Relaxed structures: BP

One point defect at a time was put into strained BP: B vacancy; Li interstitial. The perfect cell has 32 atoms. Its lattice was held, and the atoms relaxed.

BP (Imm2), under -1.2% of biaxial strain in the (110) plane, relaxed in PBEsol (GPAW):
{"group": "Imm2", "cell": {"a": 3.159, "b": 3.209, "c": 4.467}, "sites": [["B", "2a", 0, 0, 0.9992], ["P", "2b", 0, 0.5, 0.7508]]}

A neutral B vacancy in BP (Imm2), under -1.2% of biaxial strain in the (110) plane, 32-atom cell, spin-polarized, relaxed in PBEsol (GPAW):
{"group": "Fmm2", "cell": {"a": 12.634, "b": 12.838, "c": 8.934}, "sites": [["B", "4a", 0, 0, 0.5004], ["B", "8b", 0.25, 0.25, 0.0006], ["B", "8c", 0, 0.249, 0.5001], ["B", "8d", 0.2495, 0, 0.001], ["B", "16e", 0.1239, 0.1247, 0.7522], ["B", "16e", 0.1246, 0.1243, 0.2485], ["P", "8c", 0, 0.1243, 0.6251], ["P", "8c", 0, 0.1258, 0.1209], ["P", "8d", 0.1231, 0, 0.878], ["P", "8d", 0.1248, 0, 0.3734], ["P", "16e", 0.1247, 0.2497, 0.3744], ["P", "16e", 0.2497, 0.1247, 0.6252]]}

A neutral Li interstitial in BP (Imm2), under -1.2% of biaxial strain in the (110) plane, 32-atom cell, relaxed in PBEsol (GPAW):
{"group": "Fmm2", "cell": {"a": 12.634, "b": 12.838, "c": 8.934}, "sites": [["B", "8c", 0, 0.1257, 0.3743], ["B", "8c", 0, 0.1283, 0.8788], ["B", "8d", 0.1258, 0, 0.1271], ["B", "8d", 0.1285, 0, 0.6217], ["B", "16e", 0.1253, 0.249, 0.1248], ["B", "16e", 0.2491, 0.1253, 0.3762], ["Li", "4a", 0, 0, 0.751], ["P", "4a", 0, 0, 0.0062], ["P", "4a", 0, 0, 0.4935], ["P", "8b", 0.25, 0.25, 0.4995], ["P", "8c", 0, 0.2485, 0.501], ["P", "8d", 0.2483, 0, 0.9977], ["P", "16e", 0.1251, 0.125, 0.2496], ["P", "16e", 0.1279, 0.1279, 0.7494]]}
